Relaxed structures: In3AlN4

A uniaxial stress strained In3AlN4 along [010]. Positive strain is tensile. Indices refer to the conventional cell of the ordered crystal (Pm). The atoms and the rest of the lattice relaxed, so that the only stress is the imposed one.

In3AlN4 (Pm), -0.75% uniaxial strain along [010], relaxed in PBE (Quantum ESPRESSO):
{"group": "Pm", "cell": {"a": 5.61, "b": 3.418, "c": 6.028, "beta": 90.21}, "sites": [["Al", "1b", 0.4997, 0.5, 0.8352], ["In", "1a", 0.498, 0, 0.3353], ["In", "1a", 0.9991, 0, 0.6745], ["In", "1b", 0.9995, 0.5, 0.1564], ["N", "1a", 0.394, 0, 0.6938], ["N", "1a", 0.8836, 0, 0.3371], ["N", "1b", 0.3869, 0.5, 0.136], ["N", "1b", 0.8392, 0.5, 0.8316]]}

In3AlN4 (Pm), -1.5% uniaxial strain along [010], relaxed in PBE (Quantum ESPRESSO):
{"group": "Pm", "cell": {"a": 5.618, "b": 3.393, "c": 6.043, "beta": 90.21}, "sites": [["Al", "1b", 0.4998, 0.5, 0.8353], ["In", "1a", 0.4985, 0, 0.3358], ["In", "1a", 0.9995, 0, 0.674], ["In", "1b", 0, 0.5, 0.1559], ["N", "1a", 0.3937, 0, 0.693], ["N", "1a", 0.8832, 0, 0.3381], ["N", "1b", 0.3866, 0.5, 0.1352], ["N", "1b", 0.8387, 0.5, 0.8327]]}

In3AlN4 (Pm), -2.25% uniaxial strain along [010], relaxed in PBE (Quantum ESPRESSO):
{"group": "Pm", "cell": {"a": 5.627, "b": 3.367, "c": 6.059, "beta": 90.2}, "sites": [["Al", "1b", 0.4999, 0.5, 0.8354], ["In", "1a", 0.4989, 0, 0.3363], ["In", "1a", 0, 0, 0.6735], ["In", "1b", 0.0005, 0.5, 0.1553], ["N", "1a", 0.3934, 0, 0.6922], ["N", "1a", 0.8827, 0, 0.3392], ["N", "1b", 0.3862, 0.5, 0.1344], ["N", "1b", 0.8383, 0.5, 0.8338]]}

In3AlN4 (Pm), -2.25% uniaxial strain along [010], other dimensions held, relaxed in PBE (Quantum ESPRESSO):
{"group": "Pm", "cell": {"a": 5.601, "b": 3.367, "c": 6.012, "beta": 90.21}, "sites": [["Al", "1b", 0.4998, 0.5, 0.8351], ["In", "1a", 0.0003, 0, 0.6739], ["In", "1a", 0.4987, 0, 0.3363], ["In", "1b", 0.0005, 0.5, 0.1555], ["N", "1a", 0.3935, 0, 0.6928], ["N", "1a", 0.8827, 0, 0.3385], ["N", "1b", 0.3863, 0.5, 0.135], ["N", "1b", 0.8382, 0.5, 0.8328]]}
